Relaxed structures: KNa2VO4

In KNa2VO4 at 2.5 GPa, every Na atom was replaced by Li, Rb or Ag. Each began in the structure of KNa2VO4, and the atoms and the lattice relaxed at 2.5 GPa within its symmetry.

KNa2VO4 (I-42m), at 2.5 GPa, relaxed in r2SCAN (our DFT code):
{"group": "I-42m", "cell": {"a": 5.692, "c": 7.009}, "sites": [["K", "2a", 0, 0, 0], ["Na", "4d", 0, 0.5, 0.25], ["O", "8i", 0.1757, 0.1757, 0.3621], ["V", "2b", 0, 0, 0.5]]}

KNa2VO4 (I-42m), at 2.5 GPa, relaxed in MS0 (VASP):
{"group": "I-42m", "cell": {"a": 5.689, "c": 7.088}, "sites": [["K", "2a", 0, 0, 0], ["Na", "4d", 0, 0.5, 0.25], ["O", "8i", 0.177, 0.177, 0.3626], ["V", "2b", 0, 0, 0.5]]}

KLi2VO4 (I-42m), at 2.5 GPa, relaxed in r2SCAN (our DFT code):
{"group": "I-42m", "cell": {"a": 5.255, "c": 6.924}, "sites": [["K", "2a", 0, 0, 0], ["Li", "4d", 0, 0.5, 0.25], ["O", "8i", 0.1856, 0.1856, 0.3535], ["V", "2b", 0, 0, 0.5]]}

KLi2VO4 (I-42m), at 2.5 GPa, relaxed in PBEsol (our DFT code):
{"group": "I-42m", "cell": {"a": 5.239, "c": 6.896}, "sites": [["K", "2a", 0, 0, 0], ["Li", "4d", 0, 0.5, 0.25], ["O", "8i", 0.1864, 0.1864, 0.3531], ["V", "2b", 0, 0, 0.5]]}

KLi2VO4 (I-42m), at 2.5 GPa, relaxed in MS0 (VASP):
{"group": "I-42m", "cell": {"a": 5.259, "c": 6.961}, "sites": [["K", "2a", 0, 0, 0], ["Li", "4d", 0, 0.5, 0.25], ["O", "8i", 0.1864, 0.1864, 0.3526], ["V", "2b", 0, 0, 0.5]]}

KRb2VO4 (I-42m), at 2.5 GPa, relaxed in r2SCAN (our DFT code):
{"group": "I-42m", "cell": {"a": 6.738, "c": 6.762}, "sites": [["K", "2a", 0, 0, 0], ["O", "8i", 0.1468, 0.1468, 0.3537], ["Rb", "4d", 0, 0.5, 0.25], ["V", "2b", 0, 0, 0.5]]}

KRb2VO4 (I-42m), at 2.5 GPa, relaxed in PBEsol (our DFT code):
{"group": "I-42m", "cell": {"a": 6.692, "c": 6.727}, "sites": [["K", "2a", 0, 0, 0], ["O", "8i", 0.1477, 0.1477, 0.3525], ["Rb", "4d", 0, 0.5, 0.25], ["V", "2b", 0, 0, 0.5]]}

KRb2VO4 (I-42m), at 2.5 GPa, relaxed in MS0 (VASP):
{"group": "I-42m", "cell": {"a": 6.776, "c": 6.829}, "sites": [["K", "2a", 0, 0, 0], ["O", "8i", 0.1469, 0.1469, 0.3537], ["Rb", "4d", 0, 0.5, 0.25], ["V", "2b", 0, 0, 0.5]]}

KAg2VO4 (I-42m), at 2.5 GPa, relaxed in r2SCAN (our DFT code):
{"group": "I-42m", "cell": {"a": 5.842, "c": 6.855}, "sites": [["Ag", "4d", 0, 0.5, 0.25], ["K", "2a", 0, 0, 0], ["O", "8i", 0.1708, 0.1708, 0.3557], ["V", "2b", 0, 0, 0.5]]}

KAg2VO4 (I-42m), at 2.5 GPa, relaxed in PBEsol (our DFT code):
{"group": "I-42m", "cell": {"a": 5.779, "c": 6.836}, "sites": [["Ag", "4d", 0, 0.5, 0.25], ["K", "2a", 0, 0, 0], ["O", "8i", 0.1727, 0.1727, 0.3543], ["V", "2b", 0, 0, 0.5]]}

KAg2VO4 (I-42m), at 2.5 GPa, relaxed in MS0 (VASP):
{"group": "I-42m", "cell": {"a": 5.839, "c": 7.0}, "sites": [["Ag", "4d", 0, 0.5, 0.25], ["K", "2a", 0, 0, 0], ["O", "8i", 0.1719, 0.1719, 0.3567], ["V", "2b", 0, 0, 0.5]]}
